Relaxed structures: Sr2Pt4NiGe3

The amount of Ga in Sr2Pt4NiGe3 was varied, by putting it in place of one Pt atom (site 2 of 3) in cells of 40, 20 and 10 atoms. In each cell the atoms and the lattice relaxed.

Sr2Pt4NiGe3 (P-4m2), relaxed in vdW-DF3-opt1 (Quantum ESPRESSO):
{"group": "P-4m2", "cell": {"a": 4.339, "c": 10.062}, "sites": [["Ge", "1b", 0.5, 0.5, 0], ["Ge", "2g", 0, 0.5, 0.3707], ["Ni", "1a", 0, 0, 0], ["Pt", "1c", 0.5, 0.5, 0.5], ["Pt", "1d", 0, 0, 0.5], ["Pt", "2g", 0, 0.5, 0.1264], ["Sr", "2g", 0, 0.5, 0.7585]]}

Sr2Pt4NiGe3 (P-4m2), relaxed in optB86b-vdW (VASP):
{"group": "P-4m2", "cell": {"a": 4.371, "c": 10.12}, "sites": [["Ge", "1b", 0.5, 0.5, 0], ["Ge", "2g", 0, 0.5, 0.371], ["Ni", "1a", 0, 0, 0], ["Pt", "1c", 0.5, 0.5, 0.5], ["Pt", "1d", 0, 0, 0.5], ["Pt", "2g", 0, 0.5, 0.1264], ["Sr", "2g", 0, 0.5, 0.7583]]}

Sr2Pt4NiGe3 (P-4m2), relaxed in LAK (VASP):
{"group": "P-4m2", "cell": {"a": 4.428, "c": 10.151}, "sites": [["Ge", "1b", 0.5, 0.5, 0], ["Ge", "2g", 0, 0.5, 0.3732], ["Ni", "1a", 0, 0, 0], ["Pt", "1c", 0.5, 0.5, 0.5], ["Pt", "1d", 0, 0, 0.5], ["Pt", "2g", 0, 0.5, 0.1275], ["Sr", "2g", 0, 0.5, 0.7588]]}

Sr2Pt4NiGe3 (P-4m2), relaxed in HISS (our DFT code):
{"group": "P-4m2", "cell": {"a": 4.367, "c": 9.958}, "sites": [["Ge", "1b", 0.5, 0.5, 0], ["Ge", "2g", 0, 0.5, 0.3736], ["Ni", "1a", 0, 0, 0], ["Pt", "1c", 0.5, 0.5, 0.5], ["Pt", "1d", 0, 0, 0.5], ["Pt", "2g", 0, 0.5, 0.127], ["Sr", "2g", 0, 0.5, 0.7605]]}

Sr2Pt4NiGe3 (P-4m2), relaxed in HSE06 (our DFT code):
{"group": "P-4m2", "cell": {"a": 4.375, "c": 10.008}, "sites": [["Ge", "1b", 0.5, 0.5, 0], ["Ge", "2g", 0, 0.5, 0.3732], ["Ni", "1a", 0, 0, 0], ["Pt", "1c", 0.5, 0.5, 0.5], ["Pt", "1d", 0, 0, 0.5], ["Pt", "2g", 0, 0.5, 0.1266], ["Sr", "2g", 0, 0.5, 0.7598]]}

Ga substituting for Pt (site 2 of 3) in Sr2Pt4NiGe3 (P-4m2), 6.25% Ga, relaxed in r2SCAN (our DFT code):
{"group": "I-4m2", "cell": {"a": 8.669, "c": 20.413}, "sites": [["Ga", "2a", 0, 0, 0], ["Ge", "8h", 0.2496, 0.2504, 0.25], ["Ge", "8i", 0, 0.2514, 0.434], ["Ge", "8i", 0, 0.2535, 0.9347], ["Ni", "2c", 0, 0.5, 0.25], ["Ni", "2d", 0, 0.5, 0.75], ["Ni", "4e", 0, 0, 0.2503], ["Pt", "2b", 0, 0, 0.5], ["Pt", "4f", 0, 0.5, 0.0008], ["Pt", "8g", 0.2436, 0.2436, 0.5], ["Pt", "8i", 0, 0.2498, 0.8127], ["Pt", "8i", 0, 0.2502, 0.313], ["Sr", "8i", 0, 0.2473, 0.1286], ["Sr", "8i", 0, 0.25, 0.6294]]}

Ga substituting for Pt (site 2 of 3) in Sr2Pt4NiGe3 (P-4m2), 6.25% Ga, relaxed in PBEsol (our DFT code):
{"group": "I-4m2", "cell": {"a": 8.581, "c": 20.444}, "sites": [["Ga", "2a", 0, 0, 0], ["Ge", "8h", 0.25, 0.25, 0.25], ["Ge", "8i", 0, 0.2507, 0.4333], ["Ge", "8i", 0, 0.2541, 0.9344], ["Ni", "2c", 0, 0.5, 0.25], ["Ni", "2d", 0, 0.5, 0.75], ["Ni", "4e", 0, 0, 0.2501], ["Pt", "2b", 0, 0, 0.5], ["Pt", "4f", 0, 0.5, 0.0013], ["Pt", "8g", 0.2441, 0.2441, 0.5], ["Pt", "8i", 0, 0.25, 0.8136], ["Pt", "8i", 0, 0.2501, 0.3134], ["Sr", "8i", 0, 0.2474, 0.1289], ["Sr", "8i", 0, 0.25, 0.6296]]}

Ga substituting for Pt (site 2 of 3) in Sr2Pt4NiGe3 (P-4m2), 6.25% Ga, relaxed in HISS (our DFT code):
{"group": "I-4m2", "cell": {"a": 8.669, "c": 20.227}, "sites": [["Ga", "2a", 0, 0, 0], ["Ge", "8h", 0.2494, 0.2506, 0.25], ["Ge", "8i", 0, 0.2519, 0.4345], ["Ge", "8i", 0, 0.2527, 0.9353], ["Ni", "2c", 0, 0.5, 0.25], ["Ni", "2d", 0, 0.5, 0.75], ["Ni", "4e", 0, 0, 0.2502], ["Pt", "2b", 0, 0, 0.5], ["Pt", "4f", 0, 0.5, 0.0001], ["Pt", "8g", 0.242, 0.242, 0.5], ["Pt", "8i", 0, 0.2497, 0.8127], ["Pt", "8i", 0, 0.2504, 0.3134], ["Sr", "8i", 0, 0.2465, 0.1293], ["Sr", "8i", 0, 0.2503, 0.6301]]}

Ga substituting for Pt (site 2 of 3) in Sr2Pt4NiGe3 (P-4m2), 6.25% Ga, relaxed in HSE06 (our DFT code):
{"group": "I-4m2", "cell": {"a": 8.682, "c": 20.351}, "sites": [["Ga", "2a", 0, 0, 0], ["Ge", "8h", 0.2494, 0.2506, 0.25], ["Ge", "8i", 0, 0.2518, 0.4344], ["Ge", "8i", 0, 0.2537, 0.935], ["Ni", "2c", 0, 0.5, 0.25], ["Ni", "2d", 0, 0.5, 0.75], ["Ni", "4e", 0, 0, 0.2504], ["Pt", "2b", 0, 0, 0.5], ["Pt", "4f", 0, 0.5, 0.0004], ["Pt", "8g", 0.2427, 0.2427, 0.5], ["Pt", "8i", 0, 0.2498, 0.8127], ["Pt", "8i", 0, 0.2502, 0.3134], ["Sr", "8i", 0, 0.2466, 0.1292], ["Sr", "8i", 0, 0.2501, 0.6299]]}

Ga substituting for Pt (site 2 of 3) in Sr2Pt4NiGe3 (P-4m2), 12.5% Ga, relaxed in r2SCAN (our DFT code):
{"group": "I-42m", "cell": {"a": 6.086, "c": 20.748}, "sites": [["Ga", "2a", 0, 0, 0], ["Ge", "4d", 0, 0.5, 0.25], ["Ge", "8i", 0.2449, 0.2449, 0.4326], ["Ni", "4e", 0, 0, 0.2492], ["Pt", "2b", 0, 0, 0.5], ["Pt", "4c", 0, 0.5, 0], ["Pt", "8i", 0.2479, 0.2479, 0.313], ["Sr", "8i", 0.2471, 0.2471, 0.1292]]}

Ga substituting for Pt (site 2 of 3) in Sr2Pt4NiGe3 (P-4m2), 12.5% Ga, relaxed in PBEsol (our DFT code):
{"group": "I-42m", "cell": {"a": 6.017, "c": 20.818}, "sites": [["Ga", "2a", 0, 0, 0], ["Ge", "4d", 0, 0.5, 0.25], ["Ge", "8i", 0.244, 0.244, 0.4321], ["Ni", "4e", 0, 0, 0.2493], ["Pt", "2b", 0, 0, 0.5], ["Pt", "4c", 0, 0.5, 0], ["Pt", "8i", 0.248, 0.248, 0.3137], ["Sr", "8i", 0.247, 0.247, 0.1294]]}

Ga substituting for Pt (site 2 of 3) in Sr2Pt4NiGe3 (P-4m2), 12.5% Ga, relaxed in HISS (our DFT code):
{"group": "I-42m", "cell": {"a": 6.049, "c": 20.759}, "sites": [["Ga", "2a", 0, 0, 0], ["Ge", "4d", 0, 0.5, 0.25], ["Ge", "8i", 0.2453, 0.2453, 0.4328], ["Ni", "4e", 0, 0, 0.2482], ["Pt", "2b", 0, 0, 0.5], ["Pt", "4c", 0, 0.5, 0], ["Pt", "8i", 0.2459, 0.2459, 0.3138], ["Sr", "8i", 0.2452, 0.2452, 0.1297]]}

Ga substituting for Pt (site 2 of 3) in Sr2Pt4NiGe3 (P-4m2), 12.5% Ga, relaxed in HSE06 (our DFT code):
{"group": "I-42m", "cell": {"a": 6.058, "c": 20.907}, "sites": [["Ga", "2a", 0, 0, 0], ["Ge", "4d", 0, 0.5, 0.25], ["Ge", "8i", 0.2437, 0.2437, 0.4325], ["Ni", "4e", 0, 0, 0.2486], ["Pt", "2b", 0, 0, 0.5], ["Pt", "4c", 0, 0.5, 0], ["Pt", "8i", 0.2465, 0.2465, 0.3138], ["Sr", "8i", 0.2453, 0.2453, 0.1296]]}

Ga substituting for Pt (site 2 of 3) in Sr2Pt4NiGe3 (P-4m2), 25% Ga, relaxed in r2SCAN (our DFT code):
10
Lattice="0 -4.3114 0 4.3114 0 0 0 0 10.4101" pbc="T T T"
Ge 2.156 -2.156 0
Ni 0 0 0
Pt 2.156 0 1.275
Sr 0 -2.156 2.521
Ge 2.156 0 3.755
Pt 2.156 -2.156 5.205
Ga 0 0 5.205
Ge 0 -2.156 6.655
Sr 2.156 0 7.889
Pt 0 -2.156 9.135

Ga substituting for Pt (site 2 of 3) in Sr2Pt4NiGe3 (P-4m2), 25% Ga, relaxed in PBEsol (our DFT code):
10
Lattice="0 -4.2667 0 4.2667 0 0 0 0 10.4266" pbc="T T T"
Ge 2.133 -2.133 0
Ni 0 0 0
Pt 2.133 0 1.294
Sr 0 -2.133 2.518
Ge 2.133 0 3.753
Pt 2.133 -2.133 5.213
Ga 0 0 5.213
Ge 0 -2.133 6.674
Sr 2.133 0 7.909
Pt 0 -2.133 9.133

Ga substituting for Pt (site 2 of 3) in Sr2Pt4NiGe3 (P-4m2), 25% Ga, relaxed in vdW-DF3-opt1 (Quantum ESPRESSO):
10
Lattice="0 -4.2913 0 4.2913 0 0 0 0 10.4035" pbc="T T T"
Ge 2.146 -2.146 0
Ni 0 0 0
Pt 2.146 0 1.287
Sr 0 -2.146 2.511
Ge 2.146 0 3.749
Pt 2.146 -2.146 5.202
Ga 0 0 5.202
Ge 0 -2.146 6.655
Sr 2.146 0 7.893
Pt 0 -2.146 9.116

Ga substituting for Pt (site 2 of 3) in Sr2Pt4NiGe3 (P-4m2), 25% Ga, relaxed in optB86b-vdW (VASP):
10
Lattice="0 -4.3128 0 4.3128 0 0 0 0 10.5151" pbc="T T T"
Ge 2.156 -2.156 0
Ni 0 0 0
Pt 2.156 0 1.304
Sr 0 -2.156 2.535
Ge 2.156 0 3.784
Pt 2.156 -2.156 5.258
Ga 0 0 5.258
Ge 0 -2.156 6.732
Sr 2.156 0 7.98
Pt 0 -2.156 9.211

Ga substituting for Pt (site 2 of 3) in Sr2Pt4NiGe3 (P-4m2), 25% Ga, relaxed in LAK (VASP):
10
Lattice="0 -4.3634 0 4.3634 0 0 0 0 10.5359" pbc="T T T"
Ge 2.182 -2.182 0
Ni 0 0 0
Pt 2.182 0 1.309
Sr 0 -2.182 2.551
Ge 2.182 0 3.801
Pt 2.182 -2.182 5.268
Ga 0 0 5.268
Ge 0 -2.182 6.735
Sr 2.182 0 7.984
Pt 0 -2.182 9.227

Ga substituting for Pt (site 2 of 3) in Sr2Pt4NiGe3 (P-4m2), 25% Ga, relaxed in HISS (our DFT code):
10
Lattice="0 -4.2829 0 4.2829 0 0 0 0 10.4271" pbc="T T T"
Ge 2.141 -2.141 0
Ni 0 0 0
Pt 2.141 0 1.29
Sr 0 -2.141 2.517
Ge 2.141 0 3.755
Pt 2.141 -2.141 5.214
Ga 0 0 5.214
Ge 0 -2.141 6.672
Sr 2.141 0 7.91
Pt 0 -2.141 9.137

Ga substituting for Pt (site 2 of 3) in Sr2Pt4NiGe3 (P-4m2), 25% Ga, relaxed in HSE06 (our DFT code):
10
Lattice="0 -4.2987 0 4.2987 0 0 0 0 10.4623" pbc="T T T"
Ge 2.149 -2.149 0
Ni 0 0 0
Pt 2.149 0 1.29
Sr 0 -2.149 2.528
Ge 2.149 0 3.764
Pt 2.149 -2.149 5.231
Ga 0 0 5.231
Ge 0 -2.149 6.698
Sr 2.149 0 7.935
Pt 0 -2.149 9.173
